Computed properties of Ba4Sc2TaNbO12 (I4/mmm)

Ba4Sc2TaNbO12 was modelled from Ba2FeTaO6 (P4/mmm; itself made from BaTiO3 by substitution) by replacing Fe by Sc, then replacing 50% of the Ta by Nb in an ordered pattern.

Method
The geometry is from LDA (GPAW, 800 eV cutoff) under symmetry constraints. Values from the machine-learned potential MACE-MPA-0 follow a separate relaxation.

Computing times, on virtual CPUs of a shared server
Method | k-points | One run
LDA (GPAW) | 4×4×4 | 5.6 min on 8 CPUs
MACE-MPA-0 | n/a | under 1 s on 1 CPU
One run is the wall time to compute the 20-atom cell from scratch, at fixed geometry with those k-points, plus any analysis of its bands, orbitals and charges, which differs between methods.

Structure
The crystal is tetragonal (I4/mmm). Its primitive cell in extended XYZ format, in Å:
20
Lattice="0 0 5.7278 0 -5.7278 0 8.1794 2.8639 -2.8639" pbc="T T T"
O 2.174 0 0
O 2.158 -2.864 2.864
O 0 -4.296 4.296
O 0 -1.432 1.432
O 0 -4.296 1.432
O 0 -1.432 4.296
O 6.005 0 0
O 6.022 -2.864 2.864
O 4.09 -4.294 4.294
O 4.09 -1.433 1.433
O 4.09 -4.294 1.433
O 4.09 -1.433 4.294
Sc 8.174 -2.864 2.864
Sc 0.005 -2.864 2.864
Ba 1.883 -2.864 0
Ba 1.883 0 2.864
Ba 6.297 -2.864 0
Ba 6.297 0 2.864
Nb 4.09 0 0
Ta 4.09 -2.864 2.864

Stability
At 0 K, MACE-MPA-0 finds it unstable, with imaginary vibration at the zone centre (down to 144i cm⁻¹).

Properties
Property | LDA | MACE-MPA-0
Band gap (eV) | 0.71 | n/a
Formation energy (eV/atom) | −3.494 | −3.221
Volume per atom (Å³) | 13.42 | 14.53
Bulk modulus (GPa) | n/a | 144

In LDA the gap is direct in this ordered cell; the valence edge is mainly O p; the conduction edge is mainly Nb d and Ta d. mBJ in the program VASP has no result, as it failed a test of convergence.